Crystal record: CrNi2Pb3 (I41/amd)

The starting structure is that of Mg3TiNi2 (Fd-3m), with Ti replaced by Cr, and Mg replaced by Pb.

VASP relaxed the atoms and the lattice in PBE, with PBE PAW potentials (Cr_pv, Ni_pv, Pb_d), a 520 eV cutoff, Gaussian smearing of 0.1 eV and 4×4×4 k-points along the computed cell's own vectors. The spins are collinear and spin–orbit coupling is left out, so no moment has an orbital part. An atom's moment is the part within a sphere round it, so the atoms' moments needn't add up to the cell's. In a test, such moments on V to Ni lay typically 0.2 to 0.4 μB from measured ordered moments. In a test, a search of spin orders like the one below ended with antiparallel spins for three in four known antiferromagnets, and with parallel ones for seven in eight ferromagnets.

Computing times, on virtual CPUs of a shared Intel Xeon server
Method | k-points | Work | Runs | Total CPU time
PBE (VASP) | 4×4×4 | 1 cell of 24 atoms, relaxed | 7 | 9.4 h
A total includes any relaxation, mostly from another method's geometry, and further runs for band edges, spin states, other properties or references, whose cells and meshes can differ.

The relaxed crystal lies within 0.1 Å of the higher symmetry Fd-3m. In a test of crystals so near a higher symmetry, about one in twenty had stopped over 1 meV per atom short of its minimum. The PBE formation energy is against the pure elements, each relaxed by the same method, and has no fitted corrections. In a test on known compounds, such values lay typically 0.05 eV per atom from measured enthalpies, and over 0.18 in one case of ten.

The crystal is tetragonal (I41/amd). Its 24-atom cell in extended XYZ format, in Å:
24
Lattice="0 6.2691 6.2732 6.2691 0 6.2732 6.2691 6.2691 0" pbc="T T T"
Cr 7.836 4.702 4.705
Cr 4.702 7.836 4.705
Cr 4.702 4.702 7.842
Cr 7.836 7.836 7.842
Ni 5.38 7.158 7.136
Ni 7.158 5.38 7.136
Ni 7.158 7.158 5.41
Ni 5.38 5.38 5.41
Ni 10.293 8.515 8.547
Ni 8.515 10.293 8.547
Ni 8.515 8.515 10.273
Ni 10.293 10.293 10.273
Pb 6.269 6.269 9.961
Pb 6.269 6.269 2.585
Pb 6.269 9.975 6.273
Pb 6.269 2.563 6.273
Pb 9.975 6.269 6.273
Pb 2.563 6.269 6.273
Pb 3.135 3.135 5.722
Pb 3.135 3.135 0.552
Pb 3.135 5.698 3.137
Pb 3.135 0.571 3.137
Pb 5.698 3.135 3.137
Pb 0.571 3.135 3.137

Spin moments in μB, in the same order of atoms:
PBE: 3.13 3.13 −3.13 −3.13 −0.03 −0.03 0.03 0.03 −0.03 −0.03 0.03 0.03 0.02 −0.02 0.00 0.00 0.00 0.00 0.02 −0.02 0.00 0.00 0.00 0.00

Property | Method and value
Net spin moment of the 24-atom cell | PBE gives 0.00 μB
Formation energy | PBE gives 0.251 eV/atom
Volume | PBE gives 20.55 Å³ per atom

In PBE the state given has antiparallel spins that cancel, and no gap or one of under 0.1 eV. Its spins started with sizes of 3 μB on Cr. The crystal was first relaxed from a start with parallel spins, and two other patterns of signs were then tried at that geometry. The lower lay 70 meV per atom of Cr below the first state, so it was relaxed in its turn and is the one given. The first had parallel spins, with a net moment of 13.31 μB for this cell. An order that wasn't tried may lie lower. The relaxation kept the symmetry of the atoms and their starting spins. Any distortions of under 0.02 Å were then averaged out. The crystal started in the space group Fd-3m and ended in I41/amd. That change may belong to this one state at 0 K, and need not be seen in a sample.

As the formation energy is positive, the crystal is unstable against its elements in this method.